Crystal record: Ti2Zr3WC3 (P3m1)

This crystal was derived from Ti2Ta3WC3 (P3m1; itself made from Ta2C by substitution) by replacing Ta by Zr.

We optimised the atoms and lattice with plane-wave PBEsol, keeping the symmetry. For comparison we relaxed it with the hybrid HSE06, the hybrid HSE12s+SOC and the machine-learned potential PET-OMAD-S.

Computing times, on virtual CPUs of a shared AMD EPYC server
Method | k-points | One run
PBEsol | 11×11×2 | 34 s on 1 CPU
r2SCAN | 11×11×2 | 56 s on 1 CPU
HSE06 | 10×10×2 | 79 s on 4 CPUs
HSE12s+SOC | 10×10×2 | 2.9 min on 16 CPUs
PET-OMAD-S | n/a | under 1 s on 1 CPU
One run is the wall time to compute the 9-atom cell from scratch, at fixed geometry with those k-points, plus any analysis of its bands, orbitals and charges, which differs between methods.

The formation energy's elemental references include diamond-cubic C. HSE06 tends to make a metal's bands too wide and its moments too large, so a GGA is often nearer to measurement. HSE12s+SOC tends to make a metal's bands too wide and its moments too large, so a GGA is often nearer to measurement. HSE12s is a refit of the screened hybrid HSE06, with more exact exchange of half the range. The density of states is a broadened average over interpolated bands, and can be 20% or more from the value at the Fermi level itself.

The crystal is trigonal (P3m1). Its primitive cell in POSCAR format:
Ti2Zr3WC3
1.0
3.1621 0 0
-1.5811 2.7385 0
0 0 15.2775
C Ti Zr W
3 2 3 1
Direct
0.3333 0.6667 0.9982
0.3333 0.6667 0.3337
0.3333 0.6667 0.6618
0 0 0.2636
0.6667 0.3333 0.7337
0.6667 0.3333 0.0836
0.6667 0.3333 0.4234
0 0 0.9126
0 0 0.5894

Formation energy (eV/atom): PBEsol gives −0.519, HSE06 gives −0.562, PET-OMAD-S gives −0.556
Volume per atom (Å³): PBEsol gives 14.70, HSE06 gives 15.00, HSE12s+SOC gives 14.94, PET-OMAD-S gives 14.62
Bulk modulus (GPa): PET-OMAD-S gives 140
Density of states at E_F (states/eV per atom): PBEsol gives 0.81, HSE06 gives 0.40, HSE12s+SOC gives 0.48
Highest phonon at Γ (cm⁻¹): PBEsol gives 637, PET-OMAD-S gives 623

It has no band gap in PBEsol, and the states at the Fermi level are mainly Zr d and Ti d. It has none in HSE06 or HSE12s+SOC either.

At 0 K, PBEsol finds it unstable, with imaginary vibration at the zone centre (down to 27i cm⁻¹).